Tetragonal NdNi9Si2 from first principles

The starting structure is Materials Project mp-1190833.

Method
VASP relaxed the atoms and the lattice in PBE, with PBE PAW potentials (Si, Ni_pv, Nd_3), a 520 eV cutoff, Gaussian smearing of 0.1 eV and 5×5×5 k-points along the computed cell's own vectors. The spins are collinear and spin–orbit coupling is left out, so no moment has an orbital part. An atom's moment is the part within a sphere round it, so the atoms' moments needn't add up to the cell's.

Computing times, on virtual CPUs of a shared Intel Xeon server
Method | k-points | Work | Runs | Total CPU time
PBE (VASP) | 5×5×5 | 1 cell of 24 atoms, relaxed | 2 | 1.9 h
A total includes any relaxation, mostly from another method's geometry, and further runs for band edges, spin states, other properties or references, whose cells and meshes can differ.

The 4f electrons of Nd are frozen in the core, as in Nd³⁺, so no computed moment includes theirs. By Hund's rules the free ion has 3.27 μB, from spin and orbit together, and a crystal's field can lower that. The PBE formation energy is against the pure elements, each relaxed by the same method, and has no fitted corrections. In a test on known compounds, such values lay typically 0.05 eV per atom from measured enthalpies, and over 0.18 in one case of ten. It doesn't show whether the crystal is stable against other compounds.

Structure
The crystal is tetragonal (I41/amd). Its 24-atom cell in extended XYZ format, in Å:
24
Lattice="-4.9033 4.9033 3.0994 4.9033 -4.9033 3.0994 4.9033 4.9033 -3.0994" pbc="T T T"
Si 0 2.452 0.775
Si 2.452 4.903 2.325
Si -2.452 4.903 2.325
Si 0 7.355 0.775
Ni 0 0 0
Ni 0 4.903 1.55
Ni 1.997 3.683 0.39
Ni 2.906 -1.22 3.489
Ni 3.683 -2.906 1.94
Ni 6.123 -2.906 1.94
Ni 1.997 6.123 0.39
Ni 2.906 1.22 3.489
Ni 3.683 2.906 1.94
Ni 6.123 2.906 1.94
Ni 7.809 1.22 1.16
Ni 1.997 1.22 1.16
Ni 1.22 2.906 2.71
Ni -1.22 2.906 2.71
Ni 7.809 -1.22 1.16
Ni 1.997 -1.22 1.16
Ni 6.123 1.997 -0.39
Ni 3.683 1.997 -0.39
Nd 4.903 0 1.55
Nd 0 0 3.099

Spin moments in μB, without the 4f electrons of Nd, in the same order of atoms:
PBE: 0.00 0.00 0.00 0.00 0.00 0.00 0.00 0.00 0.00 0.00 0.00 0.00 0.00 0.00 0.00 0.00 0.00 0.00 0.00 0.00 0.00 0.00 0.00 0.00

Results
Property | Method and value
Net spin moment of the 24-atom cell, without the 4f electrons of Nd | PBE gives 0.00 μB
Formation energy | PBE gives −0.465 eV/atom
Volume | PBE gives 12.42 Å³ per atom

In PBE the state given has no atom with a moment of 0.1 μB or more, and no gap or one of under 0.1 eV. Its spins started with sizes of 1.5 μB on Ni. The crystal was relaxed from a start with parallel spins. No antiparallel start was tried, and one might keep its moments. The relaxation kept the symmetry of the atoms and their starting spins. Any distortions of under 0.02 Å were then averaged out.